Relaxed structures: Y4PdZn2Al

In Y4PdZn2Al, every Pd atom was replaced by Cu or Au. Each began in the structure of Y4PdZn2Al, and the atoms and the lattice relaxed within its symmetry.

Y4PdZn2Al (R-3m), relaxed in r2SCAN+D3(BJ):
{"group": "R-3m", "cell": {"a": 5.003, "c": 24.447}, "sites": [["Al", "3b", 0, 0, 0.5], ["Pd", "3a", 0, 0, 0], ["Y", "6c", 0, 0, 0.1215], ["Y", "6c", 0, 0, 0.3722], ["Zn", "6c", 0, 0, 0.2453]]}

Y4CuZn2Al (R-3m), relaxed in PBEsol:
{"group": "R-3m", "cell": {"a": 4.964, "c": 24.338}, "sites": [["Al", "3b", 0, 0, 0.5], ["Cu", "3a", 0, 0, 0], ["Y", "6c", 0, 0, 0.1212], ["Y", "6c", 0, 0, 0.3717], ["Zn", "6c", 0, 0, 0.2459]]}

Y4CuZn2Al (R-3m), relaxed in r2SCAN+D3(BJ):
{"group": "R-3m", "cell": {"a": 4.993, "c": 24.424}, "sites": [["Al", "3b", 0, 0, 0.5], ["Cu", "3a", 0, 0, 0], ["Y", "6c", 0, 0, 0.1209], ["Y", "6c", 0, 0, 0.3714], ["Zn", "6c", 0, 0, 0.2462]]}

Y4AuZn2Al (R-3m), relaxed in PBEsol:
{"group": "R-3m", "cell": {"a": 5.008, "c": 24.57}, "sites": [["Al", "3b", 0, 0, 0.5], ["Au", "3a", 0, 0, 0], ["Y", "6c", 0, 0, 0.1232], ["Y", "6c", 0, 0, 0.3736], ["Zn", "6c", 0, 0, 0.2454]]}

Y4AuZn2Al (R-3m), relaxed in r2SCAN+D3(BJ):
{"group": "R-3m", "cell": {"a": 5.035, "c": 24.654}, "sites": [["Al", "3b", 0, 0, 0.5], ["Au", "3a", 0, 0, 0], ["Y", "6c", 0, 0, 0.123], ["Y", "6c", 0, 0, 0.3733], ["Zn", "6c", 0, 0, 0.2455]]}
